Relaxed structures: MgGeAs2

In MgGeAs2, a fraction x of the As atoms was replaced by Sb. Every composition used one cell of 8 atoms with 4 of these sites, and the atoms and the lattice relaxed.

MgGeAs2 (I-42d), relaxed in HSE06 (VASP):
{"group": "I-42d", "cell": {"a": 5.955, "c": 11.106}, "sites": [["As", "8d", 0.2245, 0.75, 0.625], ["Ge", "4b", 0, 0, 0.5], ["Mg", "4a", 0, 0, 0]]}

Mg2Ge2SbAs3 (C2), relaxed in PBEsol (VASP):
{"group": "C2", "cell": {"a": 12.742, "b": 6.044, "c": 6.129, "beta": 117.68}, "sites": [["As", "2a", 0, 0.3912, 0], ["As", "4c", 0.2495, 0.8711, 0.2199], ["Ge", "4c", 0.1276, 0.6133, 0.888], ["Mg", "4c", 0.1349, 0.1416, 0.3705], ["Sb", "2b", 0, 0.8567, 0.5]]}

Mg2Ge2SbAs3 (C2), relaxed in r2SCAN (VASP):
{"group": "C2", "cell": {"a": 12.807, "b": 6.041, "c": 6.109, "beta": 117.52}, "sites": [["As", "2a", 0, 0.3922, 0], ["As", "4c", 0.2497, 0.8712, 0.221], ["Ge", "4c", 0.128, 0.6133, 0.8884], ["Mg", "4c", 0.1339, 0.141, 0.3692], ["Sb", "2b", 0, 0.8568, 0.5]]}

MgGeSbAs (I212121), relaxed in PBEsol (VASP):
{"group": "I2_12_12_1", "cell": {"a": 6.1, "b": 6.273, "c": 11.577}, "sites": [["As", "4b", 0.25, 0.0344, 0], ["Ge", "4c", 0, 0.25, 0.1196], ["Mg", "4c", 0, 0.25, 0.6057], ["Sb", "4a", 0.2409, 0.5, 0.25]]}

MgGeSbAs (I212121), relaxed in r2SCAN (VASP):
{"group": "I2_12_12_1", "cell": {"a": 6.115, "b": 6.251, "c": 11.659}, "sites": [["As", "4b", 0.25, 0.0327, 0], ["Ge", "4c", 0, 0.25, 0.1186], ["Mg", "4c", 0, 0.25, 0.6077], ["Sb", "4a", 0.2391, 0.5, 0.25]]}

Mg2Ge2Sb3As (C2), relaxed in PBEsol (VASP):
{"group": "C2", "cell": {"a": 13.264, "b": 6.358, "c": 6.263, "beta": 117.13}, "sites": [["As", "2b", 0, 0.1511, 0.5], ["Ge", "4c", 0.1223, 0.3625, 0.384], ["Mg", "4c", 0.1155, 0.892, 0.8532], ["Sb", "2a", 0, 0.5943, 0], ["Sb", "4c", 0.2484, 0.6228, 0.7331]]}

Mg2Ge2Sb3As (C2), relaxed in r2SCAN (VASP):
{"group": "C2", "cell": {"a": 13.357, "b": 6.348, "c": 6.273, "beta": 117.08}, "sites": [["As", "2b", 0, 0.1505, 0.5], ["Ge", "4c", 0.1218, 0.3625, 0.3836], ["Mg", "4c", 0.1165, 0.8916, 0.8531], ["Sb", "2a", 0, 0.5962, 0], ["Sb", "4c", 0.2489, 0.6226, 0.7329]]}

MgGeSb2 (I-42d), relaxed in HSE06 (VASP):
{"group": "I-42d", "cell": {"a": 6.418, "c": 12.159}, "sites": [["Ge", "4b", 0, 0, 0.5], ["Mg", "4a", 0, 0, 0], ["Sb", "8d", 0.228, 0.75, 0.625]]}

MgGeSb2 (I-42d), relaxed in PBEsol (VASP):
{"group": "I-42d", "cell": {"a": 6.424, "c": 12.088}, "sites": [["Ge", "4b", 0, 0, 0.5], ["Mg", "4a", 0, 0, 0], ["Sb", "8d", 0.2283, 0.75, 0.625]]}
